Relaxed structures: Ge3SiC4

In Ge3SiC4, one Si atom in 4 was replaced by Ga or Sn. All runs used one cell of 32 atoms, in which the atoms and the lattice relaxed.

Ge3SiC4 (Pm), relaxed in r2SCAN:
{"group": "Pm", "cell": {"a": 4.643, "b": 2.869, "c": 7.331, "beta": 92.56}, "sites": [["C", "1a", 0.7082, 0, 0.2841], ["C", "1b", 0.3382, 0.5, 0.4721], ["C", "1b", 0.4715, 0.5, 0.6546], ["C", "1b", 0.5228, 0.5, 0.3033], ["Ge", "1a", 0.0406, 0, 0.4732], ["Ge", "1a", 0.7301, 0, 0.7274], ["Ge", "1b", 0.3183, 0.5, 0.0401], ["Si", "1a", 0.8702, 0, 0.0452]]}

Ge3SiC4 (Pm), relaxed in r2SCAN+D3(BJ):
{"group": "Pm", "cell": {"a": 4.634, "b": 2.857, "c": 7.276, "beta": 92.24}, "sites": [["C", "1a", "17/24", 0, 0.2838], ["C", "1b", 0.3371, 0.5, 0.4734], ["C", "1b", 0.4689, 0.5, 0.6577], ["C", "1b", 0.5235, 0.5, 0.3035], ["Ge", "1a", 0.0397, 0, 0.4724], ["Ge", "1a", 0.7304, 0, 0.7273], ["Ge", "1b", 0.3199, 0.5, 0.0375], ["Si", "1a", 0.8722, 0, 0.0443]]}

Ge3SiC4 (Pm), relaxed in HSE06:
{"group": "Pm", "cell": {"a": 4.677, "b": 2.846, "c": 7.197, "beta": 91.86}, "sites": [["C", "1a", 0.7073, 0, 0.2839], ["C", "1b", 0.3365, 0.5, 0.4741], ["C", "1b", 0.4621, 0.5, 0.6615], ["C", "1b", 0.5264, 0.5, 0.3042], ["Ge", "1a", 0.041, 0, 0.472], ["Ge", "1a", 0.7267, 0, 0.7266], ["Ge", "1b", 0.3238, 0.5, 0.0331], ["Si", "1a", 0.8763, 0, 0.0446]]}

Ga substituting for Si in Ge3SiC4 (Pm), 1 in 4, relaxed in r2SCAN:
32
Lattice="4.6241 5.7203 0.1368 4.6241 -5.7203 0.1368 4.4399 0 -7.3523" pbc="T T T"
Ga 5.03 0 -7.028
Si 9.75 -2.773 -6.86
Ge 7.617 -1.422 -6.904
Si 9.777 0 -6.859
Ge 7.617 1.422 -6.904
Si 9.75 2.773 -6.86
Ge 12.2 -1.496 -6.762
Ge 12.2 1.496 -6.762
C 5.839 -2.849 -5.166
C 5.839 2.849 -5.166
C 5.846 0 -5.138
C 6.706 -4.275 -5.004
C 6.694 -1.415 -5.003
C 10.481 0 -5.04
C 6.694 1.415 -5.003
C 6.706 4.275 -5.004
Ge 4.337 0 -3.816
C 7.575 -4.283 -3.742
Ge 8.961 -2.857 -3.681
C 7.573 -1.428 -3.74
Ge 8.974 0 -3.683
C 7.573 1.428 -3.74
Ge 8.961 2.857 -3.681
C 7.575 4.283 -3.742
C 6.96 -4.282 -2.443
C 6.99 -1.427 -2.426
C 6.99 1.427 -2.426
C 6.96 4.282 -2.443
Ge 5.798 -2.85 -1.878
Ge 5.806 0 -1.877
Ge 5.798 2.85 -1.878
Ge 10.44 0 -1.741

Ga substituting for Si in Ge3SiC4 (Pm), 1 in 4, relaxed in PBEsol:
32
Lattice="4.6741 5.6387 0.1096 4.6741 -5.6387 0.1096 4.5287 0 -7.2663" pbc="T T T"
Ge 7.7 -1.398 -6.906
Ga 5.101 0 -6.936
Ge 7.7 1.398 -6.906
Si 9.849 -2.748 -6.804
Ge 12.338 -1.46 -6.799
Si 9.884 0 -6.806
Ge 12.338 1.46 -6.799
Si 9.849 2.748 -6.804
C 5.956 -2.811 -5.126
C 5.963 0 -5.091
C 5.956 2.811 -5.126
C 6.786 -4.219 -4.956
C 10.643 0 -5.023
C 6.786 4.219 -4.956
C 6.776 -1.399 -4.949
C 6.776 1.399 -4.949
Ge 4.418 0 -3.793
C 7.675 -4.224 -3.718
Ge 9.091 -2.818 -3.688
C 7.675 -1.411 -3.712
Ge 9.098 0 -3.689
C 7.675 1.411 -3.712
Ge 9.091 2.818 -3.688
C 7.675 4.224 -3.718
C 7.112 -4.226 -2.399
C 7.127 -1.411 -2.383
C 7.127 1.411 -2.383
C 7.112 4.226 -2.399
Ge 5.881 -2.817 -1.872
Ge 5.887 0 -1.873
Ge 5.881 2.817 -1.872
Ge 10.565 0 -1.767

Ga substituting for Si in Ge3SiC4 (Pm), 1 in 4, relaxed in r2SCAN+D3(BJ):
32
Lattice="4.6228 5.694 0.1236 4.6228 -5.694 0.1236 4.4579 0 -7.2927" pbc="T T T"
Ga 5.026 0 -6.972
Ge 7.625 -1.414 -6.883
Ge 7.625 1.414 -6.883
Si 9.745 -2.763 -6.822
Ge 12.204 -1.489 -6.754
Si 9.776 0 -6.823
Ge 12.204 1.489 -6.754
Si 9.745 2.763 -6.822
C 5.853 -2.836 -5.136
C 5.86 0 -5.108
C 5.853 2.836 -5.136
C 6.715 -4.256 -4.973
C 6.703 -1.409 -4.974
C 10.491 0 -5.021
C 6.703 1.409 -4.974
C 6.715 4.256 -4.973
Ge 4.353 0 -3.793
C 7.588 -4.264 -3.715
Ge 8.974 -2.845 -3.672
C 7.588 -1.422 -3.716
Ge 8.986 0 -3.673
C 7.588 1.422 -3.716
Ge 8.974 2.845 -3.672
C 7.588 4.264 -3.715
C 6.985 -4.264 -2.41
C 7.012 -1.422 -2.396
C 7.012 1.422 -2.396
C 6.985 4.264 -2.41
Ge 5.803 -2.839 -1.871
Ge 5.813 0 -1.872
Ge 5.803 2.839 -1.871
Ge 10.44 0 -1.746

Ga substituting for Si in Ge3SiC4 (Pm), 1 in 4, relaxed in HSE06:
32
Lattice="4.6581 5.6648 0.1174 4.6581 -5.6648 0.1174 4.5008 0 -7.2689" pbc="T T T"
Ge 7.673 -1.402 -6.872
Ga 5.068 0 -6.947
Ge 7.673 1.402 -6.872
Si 9.81 -2.745 -6.801
Ge 12.289 -1.477 -6.754
Si 9.85 0 -6.802
Ge 12.289 1.477 -6.754
Si 9.81 2.745 -6.801
C 5.91 -2.823 -5.123
C 5.915 0 -5.091
C 5.91 2.823 -5.123
C 6.761 -4.235 -4.96
C 6.748 -1.404 -4.956
C 10.588 0 -5.014
C 6.748 1.404 -4.956
C 6.761 4.235 -4.96
Ge 4.389 0 -3.783
C 7.646 -4.241 -3.715
Ge 9.047 -2.829 -3.67
C 7.642 -1.416 -3.711
Ge 9.056 0 -3.675
C 7.642 1.416 -3.711
Ge 9.047 2.829 -3.67
C 7.646 4.241 -3.715
C 7.069 -4.241 -2.405
C 7.103 -1.414 -2.382
C 7.103 1.414 -2.382
C 7.069 4.241 -2.405
Ge 5.863 -2.822 -1.871
Ge 5.872 0 -1.872
Ge 5.863 2.822 -1.871
Ge 10.534 0 -1.76

Sn substituting for Si in Ge3SiC4 (Pm), 1 in 4, relaxed in r2SCAN:
32
Lattice="4.6362 5.7521 0.1439 4.6362 -5.7521 0.1439 4.4443 0 -7.4757" pbc="T T T"
Sn 5.045 0 -7.229
Si 9.824 -2.748 -6.969
Si 9.816 0 -6.978
Si 9.824 2.748 -6.969
Ge 7.646 -1.448 -6.948
Ge 7.646 1.448 -6.948
Ge 12.163 -1.6 -6.827
Ge 12.163 1.6 -6.827
C 5.839 -2.864 -5.227
C 5.839 2.864 -5.227
C 6.719 -4.291 -5.075
C 5.867 0 -5.139
C 10.507 0 -5.131
C 6.719 4.291 -5.075
C 6.703 -1.425 -5.05
C 6.703 1.425 -5.05
C 7.591 -4.298 -3.814
C 7.581 -1.443 -3.788
Ge 4.333 0 -3.836
Ge 8.957 0 -3.814
C 7.581 1.443 -3.788
C 7.591 4.298 -3.814
Ge 8.979 -2.874 -3.727
Ge 8.979 2.874 -3.727
C 6.975 -4.3 -2.512
C 7.003 -1.435 -2.471
C 7.003 1.435 -2.471
C 6.975 4.3 -2.512
Ge 10.447 0 -1.951
Ge 5.825 -2.866 -1.913
Ge 5.843 0 -1.897
Ge 5.825 2.866 -1.913

Sn substituting for Si in Ge3SiC4 (Pm), 1 in 4, relaxed in PBEsol:
32
Lattice="4.6957 5.6673 0.1176 4.6957 -5.6673 0.1176 4.5408 0 -7.3799" pbc="T T T"
Sn 5.113 0 -7.127
Si 9.936 -2.709 -6.902
Ge 12.312 -1.554 -6.859
Ge 7.752 -1.408 -6.937
Si 9.968 0 -6.912
Ge 7.752 1.408 -6.937
Ge 12.312 1.554 -6.859
Si 9.936 2.709 -6.902
C 5.968 -2.826 -5.179
C 5.968 2.826 -5.179
C 5.992 0 -5.083
C 10.698 0 -5.095
C 6.815 -4.236 -5.019
C 6.797 -1.407 -4.991
C 6.797 1.407 -4.991
C 6.815 4.236 -5.019
C 7.711 -4.235 -3.785
C 7.697 -1.424 -3.755
Ge 4.42 0 -3.804
Ge 9.097 0 -3.813
C 7.697 1.424 -3.755
C 7.711 4.235 -3.785
Ge 9.127 -2.831 -3.726
Ge 9.127 2.831 -3.726
C 7.138 -4.237 -2.465
C 7.138 4.237 -2.465
C 7.148 -1.417 -2.427
C 7.148 1.417 -2.427
Ge 10.613 0 -1.971
Ge 5.917 -2.83 -1.903
Ge 5.93 0 -1.893
Ge 5.917 2.83 -1.903

Sn substituting for Si in Ge3SiC4 (Pm), 1 in 4, relaxed in r2SCAN+D3(BJ):
32
Lattice="4.6324 5.7299 0.1284 4.6324 -5.7299 0.1284 4.4636 0 -7.4113" pbc="T T T"
Sn 5.031 0 -7.167
Si 9.816 -2.735 -6.933
Ge 7.651 -1.436 -6.927
Si 9.814 0 -6.939
Ge 7.651 1.436 -6.927
Si 9.816 2.735 -6.933
Ge 12.161 -1.598 -6.82
Ge 12.161 1.598 -6.82
C 5.85 -2.853 -5.196
C 5.85 2.853 -5.196
C 5.879 0 -5.108
C 10.517 0 -5.113
C 6.729 -4.275 -5.043
C 6.712 -1.419 -5.02
C 6.712 1.419 -5.02
C 6.729 4.275 -5.043
C 7.606 -4.282 -3.787
C 7.596 -1.438 -3.764
Ge 4.348 0 -3.809
Ge 8.968 0 -3.801
C 7.596 1.438 -3.764
C 7.606 4.282 -3.787
Ge 8.99 -2.863 -3.721
Ge 8.99 2.863 -3.721
C 6.998 -4.282 -2.477
C 6.998 4.282 -2.477
C 7.022 -1.431 -2.441
C 7.022 1.431 -2.441
Ge 10.457 0 -1.953
Ge 5.825 -2.856 -1.91
Ge 5.849 0 -1.891
Ge 5.825 2.856 -1.91

Sn substituting for Si in Ge3SiC4 (Pm), 1 in 4, relaxed in HSE06:
32
Lattice="4.6642 5.7008 0.1214 4.6642 -5.7008 0.1214 4.5049 0 -7.3926" pbc="T T T"
Sn 5.059 0 -7.154
Si 9.883 -2.694 -6.924
Ge 7.693 -1.424 -6.919
Si 9.898 0 -6.929
Ge 7.693 1.424 -6.919
Si 9.883 2.694 -6.924
Ge 12.237 -1.579 -6.815
Ge 12.237 1.579 -6.815
C 5.902 -2.841 -5.19
C 5.902 2.841 -5.19
C 5.924 0 -5.106
C 10.604 0 -5.106
C 6.768 -4.258 -5.029
C 6.75 -1.413 -5.012
C 6.75 1.413 -5.012
C 6.768 4.258 -5.029
C 7.656 -4.259 -3.787
C 7.641 -1.429 -3.768
Ge 4.377 0 -3.803
Ge 9.032 0 -3.805
C 7.641 1.429 -3.768
C 7.656 4.259 -3.787
Ge 9.053 -2.846 -3.722
Ge 9.053 2.846 -3.722
C 7.084 -4.26 -2.466
C 7.084 4.26 -2.466
C 7.114 -1.42 -2.433
C 7.114 1.42 -2.433
Ge 10.547 0 -1.967
Ge 5.889 -2.838 -1.912
Ge 5.902 0 -1.9
Ge 5.889 2.838 -1.912
